Relaxed structures: Cd2Hg2S2SeTe

In Cd2Hg2S2SeTe, every Hg atom was replaced by Mg, Zn or Pb. Each began in the structure of Cd2Hg2S2SeTe, and the atoms and the lattice relaxed within its symmetry.

Cd2Hg2S2SeTe (Amm2), relaxed in LDA (SIESTA):
{"group": "Amm2", "cell": {"a": 4.253, "b": 8.539, "c": 12.045}, "sites": [["Cd", "4e", 0.5, 0.2408, 0.2615], ["Hg", "2a", 0, 0, 0.4816], ["Hg", "2a", 0, 0, 0.9952], ["S", "4d", 0, 0.2467, 0.8734], ["Se", "2b", 0.5, 0, 0.1267], ["Te", "2b", 0.5, 0, 0.6265]]}

Mg2Cd2S2SeTe (Amm2), relaxed in PBEsol (Quantum ESPRESSO):
{"group": "Amm2", "cell": {"a": 4.254, "b": 8.508, "c": 11.858}, "sites": [["Cd", "4e", 0.5, 0.2418, 0.2609], ["Mg", "2a", 0, 0, 0.4785], ["Mg", "2a", 0, 0, 0.9957], ["S", "4d", 0, 0.2468, 0.8807], ["Se", "2b", 0.5, 0, 0.1216], ["Te", "2b", 0.5, 0, 0.6209]]}

Mg2Cd2S2SeTe (Amm2), relaxed in LDA (SIESTA):
{"group": "Amm2", "cell": {"a": 4.222, "b": 8.461, "c": 11.752}, "sites": [["Cd", "4e", 0.5, 0.2423, 0.2611], ["Mg", "2a", 0, 0, 0.4783], ["Mg", "2a", 0, 0, 0.996], ["S", "4d", 0, 0.2465, 0.8799], ["Se", "2b", 0.5, 0, 0.1224], ["Te", "2b", 0.5, 0, 0.6213]]}

Zn2Cd2S2SeTe (Amm2), relaxed in PBEsol (Quantum ESPRESSO):
{"group": "Amm2", "cell": {"a": 4.149, "b": 8.134, "c": 11.759}, "sites": [["Cd", "4e", 0.5, 0.2389, 0.2619], ["S", "4d", 0, 0.2493, 0.8858], ["Se", "2b", 0.5, 0, 0.1102], ["Te", "2b", 0.5, 0, 0.6145], ["Zn", "2a", 0, 0, 0.485], ["Zn", "2a", 0, 0, 0.9949]]}

Zn2Cd2S2SeTe (Amm2), relaxed in LDA (SIESTA):
{"group": "Amm2", "cell": {"a": 4.124, "b": 8.083, "c": 11.662}, "sites": [["Cd", "4e", 0.5, 0.239, 0.2623], ["S", "4d", 0, 0.249, 0.8848], ["Se", "2b", 0.5, 0, 0.1111], ["Te", "2b", 0.5, 0, 0.6153], ["Zn", "2a", 0, 0, 0.4847], ["Zn", "2a", 0, 0, 0.9946]]}

Cd2Pb2S2SeTe (Amm2), unstable to distortion according to a learned potential, relaxed in PBEsol (Quantum ESPRESSO):
{"group": "Amm2", "cell": {"a": 4.347, "b": 9.713, "c": 11.628}, "sites": [["Cd", "4e", 0.5, 0.2166, 0.7578], ["Pb", "2a", 0, 0, 0.0304], ["Pb", "2a", 0, 0, 0.4107], ["S", "4d", 0, 0.209, 0.8705], ["Se", "2b", 0.5, 0, 0.2036], ["Te", "2b", 0.5, 0, 0.5986]]}

Cd2Pb2S2SeTe (Amm2), unstable to distortion according to a learned potential, relaxed in LDA (SIESTA):
{"group": "Amm2", "cell": {"a": 4.305, "b": 9.663, "c": 11.547}, "sites": [["Cd", "4e", 0.5, 0.2171, 0.7573], ["Pb", "2a", 0, 0, 0.0303], ["Pb", "2a", 0, 0, 0.4115], ["S", "4d", 0, 0.2099, 0.8698], ["Se", "2b", 0.5, 0, 0.2045], ["Te", "2b", 0.5, 0, 0.5994]]}

Cd2Pb2S2SeTe (Amm2), held on the lattice of Cd2Hg2S2SeTe, relaxed in r2SCAN (VASP):
{"group": "Amm2", "cell": {"a": 4.35, "b": 8.708, "c": 12.226}, "sites": [["Cd", "4e", 0.5, 0.1994, 0.7609], ["Pb", "2a", 0, 0, 0.0438], ["Pb", "2a", 0, 0, 0.4082], ["S", "4d", 0, 0.1866, 0.8659], ["Se", "2b", 0.5, 0, 0.2093], ["Te", "2b", 0.5, 0, 0.5851]]}

Cd2Pb2S2SeTe (Amm2), held on the lattice of Cd2Hg2S2SeTe, relaxed in PBEsol (Quantum ESPRESSO):
{"group": "Amm2", "cell": {"a": 4.308, "b": 8.626, "c": 12.144}, "sites": [["Cd", "4e", 0.5, 0.1971, 0.761], ["Pb", "2a", 0, 0, 0.0458], ["Pb", "2a", 0, 0, 0.4058], ["S", "4d", 0, 0.1848, 0.8663], ["Se", "2b", 0.5, 0, 0.2109], ["Te", "2b", 0.5, 0, 0.5829]]}

Cd2Pb2S2SeTe (Amm2), held on the lattice of Cd2Hg2S2SeTe, relaxed in LDA (SIESTA):
{"group": "Amm2", "cell": {"a": 4.253, "b": 8.54, "c": 12.044}, "sites": [["Cd", "4e", 0.5, 0.1945, 0.7605], ["Pb", "2a", 0, 0, 0.0484], ["Pb", "2a", 0, 0, 0.4041], ["S", "4d", 0, 0.183, 0.8657], ["Se", "2b", 0.5, 0, 0.2139], ["Te", "2b", 0.5, 0, 0.5812]]}
